Computed properties of TaAuZn2 (Fm-3m)

This crystal was built from TiAuZn2 (Fm-3m) by replacing Ti by Ta.

How was it computed?
r2SCAN: meta-GGA DFT (our DFT code), gave the structure
HSE06: hybrid DFT (our DFT code), relaxed for itself

Computing times, on virtual CPUs of a shared AMD EPYC server
Method | k-points | One run
r2SCAN (our DFT code) | 10×10×10 | 25 s on 1 CPU
SCAN+rVV10 (VASP) | 10×10×10 | not given
rSCAN (GPAW) | 10×10×10 | not given
HSE06 (our DFT code) | 8×8×8 | 41 s on 4 CPUs
HSEsol+SOC (our DFT code) | 8×8×8 | 2 min on 12 CPUs
RPA@r2SCAN (VASP) | n/a | not given
One run is the wall time to compute the 4-atom cell from scratch, at fixed geometry with those k-points, plus any analysis of its bands, orbitals and charges, which differs between methods. The RPA's time for a cell covers about twenty starts of its program, on the primitive cell and several k-meshes, which count as one run.

The plasma energy is the unscreened one, from the bands' slopes on the Fermi surface, which was sampled on a fine grid of its own, and not on the k-mesh. It is not the plasmon's energy, which is shifted by transitions between bands. Among metals that have been measured, Drude fits to optical data mostly come within 10% of such values for simple and noble metals. They are up to about 40% lower for transition metals and their compounds, and lower still for strongly correlated ones. Spin-orbit coupling can matter with Au and Ta: in tests on metals with 5d elements, it lowered the plasma energy by 5% typically and 17% at most. The product ρλ of resistivity and mean free path follows from the Fermi surface alone, which was sampled on a fine grid of its own, and not on the k-mesh. It assumes one mean free path λ for all electrons, and gives neither ρ nor λ by itself. The smaller it is, the less resistivity a thin film's or wire's surfaces add. As a guide to real films it is rough: among metals that have been measured, fits to resistivity against thickness match it for some, and are larger for most, at times tenfold. Spin-orbit coupling can matter with Au and Ta: in tests on W and Pt, it raised ρλ by 10 to 25%. HSE06 tends to make a metal's bands too wide and its moments too large, so a GGA is often nearer to measurement.

Where are the atoms?
The crystal is cubic, Fm-3m (No. 225), with a = 6.283 Å. Its sites are Ta 4a (0, 0, 0); Zn 8c (1/4, 1/4, 1/4); Au 4b (0, 0, 1/2).

What does the calculation predict?
Method | Formation energy (eV/atom) | Volume per atom (Å³) | Drude plasma energy (mean over directions), in eV | Resistivity times mean free path, ρλ (mean over directions), in 10⁻¹⁶ Ω m²
r2SCAN | 0.179 | 15.50 | 4.06 | 13.9
HSE06 | 0.205 | 15.73 | n/a | n/a

It has no band gap in r2SCAN, and the states at the Fermi level are mainly Ta d. It has none in HSE06 or HSEsol+SOC either.

What is known of its stability?
At 0 K, HSE06 finds no imaginary vibration at the zone centre, though the machine-learned potential MACE-MPA-0 finds it unstable, with imaginary vibration in a supercell of 32 atoms (down to 57i cm⁻¹). In r2SCAN it is unstable against its elements. The RPA's numerical error is about 5 meV per atom in a crystal with a clear gap and 15 in one without, or at times three times that, so it doesn't resolve smaller differences. In RPA@r2SCAN (VASP), at the r2SCAN geometry, this crystal's formation energy from the elements is 0.151 eV/atom.